Relaxed structures: BiSbTe3

The amount of As in a sheet of BiSbTe3 was varied, by putting it in place of one Te atom (next to 2 Bi and 4 Sb) in cells of 20 and 10 atoms. In each cell the atoms and the in-plane lattice relaxed.

As substituting for Te (next to 2 Bi and 4 Sb) in a sheet of BiSbTe3, 8.33% As, spin-polarized, relaxed in PBE (VASP):
20
Lattice="0 -8.6748 0 7.5325 4.3374 0 0 0 20.4377" pbc="T T F"
Te 1.153 -6.526 6.467
Te 5.122 -4.337 6.531
Te 1.153 -2.149 6.467
Te 5.133 0 6.684
Bi 2.495 -4.337 8.151
Sb 6.339 -2.256 8.333
Bi 2.413 0 8.271
Sb 6.339 2.256 8.333
Te 0 -4.337 10.219
Te 3.766 -2.169 10.219
As 0 0 10.219
Te 3.766 2.169 10.219
Sb 1.194 -6.594 12.105
Sb 1.194 -2.081 12.105
Bi 5.12 -4.337 12.167
Bi 5.038 0 12.287
Te 2.4 -4.337 13.754
Te 2.411 0 13.906
Te 6.379 -2.188 13.971
Te 6.379 2.188 13.971

As substituting for Te (next to 2 Bi and 4 Sb) in a sheet of BiSbTe3, 16.7% As, relaxed in PBE (VASP):
10
Lattice="7.4489 0 0 0 4.3124 0 0 0 20.4377" pbc="T T F"
Te 1.104 2.156 6.482
Te 5.112 0 6.707
Bi 2.38 0 8.247
Sb 6.314 2.156 8.464
As 0 0 10.219
Te 3.724 2.156 10.219
Sb 1.135 2.156 11.973
Bi 5.068 0 12.191
Te 2.337 0 13.73
Te 6.345 2.156 13.956
